Relaxed structures: Mg2Pb3Se3Te2

In Mg2Pb3Se3Te2, a fraction x of the Te atoms was replaced by S. Every composition used one cell of 10 atoms with 2 of these sites, and the atoms and the lattice relaxed.

Mg2Pb3Se3Te2 (Imm2), unstable to distortion according to a learned potential, relaxed in PBEsol (VASP):
{"group": "Imm2", "cell": {"a": 4.226, "b": 6.078, "c": 21.313}, "sites": [["Mg", "2a", 0, 0, 0.8153], ["Mg", "2a", 0, 0, 0.9992], ["Pb", "2a", 0, 0, 0.1934], ["Pb", "2a", 0, 0, 0.3898], ["Pb", "2a", 0, 0, 0.6044], ["Se", "2b", 0, 0.5, 0.4019], ["Se", "2b", 0, 0.5, 0.5834], ["Se", "2b", 0, 0.5, 0.794], ["Te", "2b", 0, 0.5, 0.2202], ["Te", "2b", 0, 0.5, 0.9984]]}

Mg2Pb3Se3TeS (Imm2), unstable to distortion according to a learned potential, relaxed in PBEsol (VASP):
{"group": "Imm2", "cell": {"a": 4.109, "b": 6.053, "c": 20.912}, "sites": [["Mg", "2a", 0, 0, 0.8123], ["Mg", "2a", 0, 0, 0.9977], ["Pb", "2a", 0, 0, 0.1972], ["Pb", "2a", 0, 0, 0.4023], ["Pb", "2a", 0, 0, 0.5926], ["S", "2b", 0, 0.5, 0.9987], ["Se", "2b", 0, 0.5, 0.4034], ["Se", "2b", 0, 0.5, 0.5814], ["Se", "2b", 0, 0.5, 0.7994], ["Te", "2b", 0, 0.5, 0.215]]}

Mg2Pb3Se3S2 (Imm2), unstable to distortion according to a learned potential, relaxed in PBEsol (VASP):
{"group": "Imm2", "cell": {"a": 4.036, "b": 5.869, "c": 20.536}, "sites": [["Mg", "2a", 0, 0, 0.7973], ["Mg", "2a", 0, 0, 0.9938], ["Pb", "2a", 0, 0, 0.1984], ["Pb", "2a", 0, 0, 0.4062], ["Pb", "2a", 0, 0, 0.6024], ["S", "2b", 0, 0.5, 0.0048], ["S", "2b", 0, 0.5, 0.2178], ["Se", "2b", 0, 0.5, 0.3987], ["Se", "2b", 0, 0.5, 0.5807], ["Se", "2b", 0, 0.5, 0.7998]]}
